Monoclinic Ba2Mg4SbAs3 from first principles

This crystal was modelled from BaMg2Sb2 (P-3m1) by replacing 75% of the Sb by As in an ordered pattern.

How was it computed?
Structure relaxed by PBEsol in the program VASP. Relaxed separately: the machine-learned potential PET-OMAD-S.

Computing times, on virtual CPUs of a shared Intel Xeon server
Method | k-points | One run
PBEsol (VASP) | 6×6×6 | 3.8 min on 2 CPUs
PET-OMAD-S | n/a | under 1 s on 1 CPU
One run is the wall time to compute the 10-atom cell from scratch, at fixed geometry with those k-points, plus any analysis of its bands, orbitals and charges, which differs between methods.

The thermal expansion is from quasi-harmonic theory to first order, for the perfect crystal. Against 85 measured crystals, PBEsol's mean coefficient was typically 8% off in insulators and 12% in metals, mostly too low, and one time in ten a quarter off or more. The phonons were computed in supercells, with k-meshes of their own. The learned potential's expansion is only a rough guide: typically 10% off PBEsol's, and at times a third or more.

Where are the atoms?
The crystal is monoclinic, Cm (No. 8), with a = 17.398 Å, b = 4.538 Å, c = 7.863 Å, β = 116.8°. Its sites are Mg 2a (0.6904, 0, 0.011), 2a (0.1904, 0, 0.537), 2a (0.3135, 0, 0.983), 2a (0.8148, 0, 0.479); As 2a (0.8659, 0, 0.198), 2a (0.3644, 0, 0.698), 2a (0.1362, 0, 0.804); Sb 2a (0.6315, 0, 0.297); Ba 2a (0.9947, 0, 0.988), 2a (0.4982, 0, 0.505).

What does the calculation predict?
Property | Method and value
Band gap (eV) | PBEsol gives 0.81
Formation energy (eV/atom) | PBEsol gives −0.899, PET-OMAD-S gives −0.886
Volume per atom (Å³) | PBEsol gives 27.71, PET-OMAD-S gives 27.76
Mean linear thermal expansion coefficient at 300 K (10⁻⁶/K) | PBEsol gives 12.9, PET-OMAD-S gives 14.6

In PBEsol the gap is indirect; the valence edge is mainly Sb p and As p.

What is known of its stability?
At 0 K, PBEsol finds no imaginary vibration at the zone centre. Its PBEsol energy of mixing from BaMg2Sb2 and BaMg2As2 in the P-3m1 structure is +13 meV/atom.